Li2InFeS4 (F222)

Li2InFeS4 was derived from Li2InFeO4 (I-4m2; itself made from LiFeO2 by substitution) by replacing O by S.

Method
We optimised the atoms and lattice with plane-wave PBE in VASP, keeping the symmetry.

Computing times, on virtual CPUs of a shared server
Method | k-points | One run
PBE (VASP) | 5×5×4 | 3.7 min on 16 CPUs
One run is the wall time to compute the 16-atom cell from scratch, at fixed geometry with those k-points, plus any analysis of its bands, orbitals and charges, which differs between methods.

To within 0.02 Å, the relaxed crystal has the higher symmetry I-4m2. A machine-learned potential finds that this structure, once disturbed, distorts and gains at least 21 meV per atom. In a test of crystals so near a higher symmetry, about one in twenty had stopped over 1 meV per atom short of its minimum. The formation energy's elemental references include the S8 molecule. Bulk Li2InFeS4 was computed with one antiparallel order, which can lower its symmetry. At its relaxed geometry under PBE, the parallel order ends about 200 meV per magnetic atom higher, and no other order was tried.

Structure
The crystal is orthorhombic (F222). Its 16-atom cell in extended XYZ format, in Å:
16
Lattice="-2.6074 2.6074 5.2589 -2.6074 2.6074 -5.2589 -5.2174 -5.2174 0" pbc="T T T"
Li -2.607 2.607 0
Li -5.217 -2.609 -2.629
Li -2.609 -2.609 0
Li -2.608 -0.001 2.629
S -2.607 2.607 2.931
S -5.217 -2.609 0.081
S -7.824 -0.002 -0.081
S -2.607 2.607 -2.931
S -5.216 -0.001 -2.328
S -5.215 2.607 0.081
S -2.608 -0.001 -0.081
S -5.216 -0.001 2.328
Fe 0 0 0
Fe -5.216 -0.001 0
In -5.217 -2.609 2.629
In -2.608 -0.001 -2.629

Li has 6 S at 2.61 to 2.93 Å; In has 6 S at 2.55 to 2.63 Å; Fe has 6 S at 2.33 to 2.61 Å.

Properties
Formation energy (eV/atom): PBE gives −0.699
Volume per atom (Å³): PBE gives 17.89

It has no band gap in PBE.